Crystal record: CsTaF6 (Fm-3m)

This crystal was derived from TlTaF6 (Fm-3m) by replacing Tl by Cs.

How was it computed?
We optimised the atoms and lattice with plane-wave PBEsol in GPAW, keeping the symmetry. For comparison we relaxed it with the hybrid HSE06 (VASP) and the machine-learned potential PET-MAD-S 1.6.

Computing times, on virtual CPUs of a shared AMD EPYC server
Method | k-points | One run
PBEsol (GPAW) | 5×5×5 | 2.2 min on 2 CPUs
r2SCAN (VASP) | 5×5×5 | not given
rMS-RPBEl (VASP) | 5×5×5 | not given
DD-RSH-CAM (VASP) | 3×3×3 | not given
HSE06 (VASP) | 3×3×3 | not given
PET-MAD-S 1.6 | n/a | 1.3 s on 1 CPU
One run is the wall time to compute the 8-atom cell from scratch, at fixed geometry with those k-points, plus any analysis of its bands, orbitals and charges, which differs between methods. One run of DD-RSH-CAM (VASP) leaves out the run for its permittivity. Semilocal runs correct the energies, forces and stresses of HSE06 (VASP) for a coarse k-mesh, and a single run's time leaves them out.

The HSE06 k-mesh is coarse, which can put its gap about 0.05 eV off.

Where are the atoms?
The crystal is cubic (Fm-3m). Its primitive cell in extended XYZ format, in Å:
8
Lattice="0 4.8837 4.8837 4.8837 0 4.8837 4.8837 4.8837 0" pbc="T T T"
F 2.97 4.884 4.884
F 6.798 4.884 4.884
F 4.884 2.97 4.884
F 4.884 6.798 4.884
F 4.884 4.884 2.97
F 4.884 4.884 6.798
Ta 4.884 4.884 4.884
Cs 0 0 0

What is known of its stability?
At 0 K, PBEsol finds no imaginary vibration at the zone centre, though r2SCAN in the program VASP finds it unstable, with imaginary vibration at the zone centre (down to 28i cm⁻¹).

What does the calculation predict?
Band gap (eV): PBEsol gives 6.55, HSE06 gives 8.72
Formation energy (eV/atom): PBEsol gives −3.258, HSE06 gives −3.406, PET-MAD-S 1.6 gives −3.508
Volume per atom (Å³): PBEsol gives 29.12, HSE06 gives 29.85, PET-MAD-S 1.6 gives 29.31
Bulk modulus (GPa): PBEsol gives 12, HSE06 gives 11, PET-MAD-S 1.6 gives 14
Shear modulus (GPa): PBEsol gives 4, HSE06 gives 4, PET-MAD-S 1.6 gives 8

In PBEsol the gap is direct; the valence edge is mainly F p; the conduction edge is mainly Ta d. The hybrid DD-RSH-CAM in the program VASP disagrees on the band gap, giving 13.78 eV. rMS-RPBEl in the program VASP disagrees on the volume per atom, giving 32.66 Å³.